Relaxed structures: InAlN2

The amount of Sn in InAlN2 was varied, by putting it in place of one In atom in cells of 28 and 16 atoms. In each cell the atoms and the lattice relaxed.

Sn substituting for In in InAlN2 (R-3m), 14.3% Sn, relaxed in r2SCAN (VASP):
{"group": "R-3", "cell": {"a": 8.166, "c": 15.378}, "sites": [["Al", "3b", 0, 0, 0.5], ["Al", "18f", 0.05, 0.2393, 0.1669], ["In", "18f", 0.0468, 0.2368, 0.6669], ["N", "6c", 0, 0, 0.2386], ["N", "18f", 0.0475, 0.2384, 0.905], ["N", "18f", 0.0478, 0.2383, 0.4281], ["Sn", "3a", 0, 0, 0]]}

Sn substituting for In in InAlN2 (R-3m), 14.3% Sn, relaxed in PBEsol (VASP):
{"group": "R-3", "cell": {"a": 8.167, "c": 15.356}, "sites": [["Al", "3b", 0, 0, 0.5], ["Al", "18f", 0.0498, 0.2392, 0.1669], ["In", "18f", 0.0465, 0.2365, 0.6668], ["N", "6c", 0, 0, 0.2385], ["N", "18f", 0.0476, 0.2371, 0.9055], ["N", "18f", 0.048, 0.2386, 0.4284], ["Sn", "3a", 0, 0, 0]]}

Sn substituting for In in InAlN2 (R-3m), 25% Sn, relaxed in r2SCAN (VASP):
{"group": "R-3m", "cell": {"a": 6.18, "c": 15.46}, "sites": [["Al", "3b", 0, 0, 0.5], ["Al", "9d", 0, 0.5, 0.5], ["In", "9e", 0, 0.5, 0], ["N", "6c", 0, 0, 0.2392], ["N", "18h", 0.0031, 0.5015, 0.2373], ["Sn", "3a", 0, 0, 0]]}

Sn substituting for In in InAlN2 (R-3m), 25% Sn, relaxed in PBEsol (VASP):
{"group": "R-3m", "cell": {"a": 6.182, "c": 15.435}, "sites": [["Al", "3b", 0, 0, 0.5], ["Al", "9d", 0, 0.5, 0.5], ["In", "9e", 0, 0.5, 0], ["N", "6c", 0, 0, 0.2388], ["N", "18h", 0.0016, 0.5008, 0.2375], ["Sn", "3a", 0, 0, 0]]}
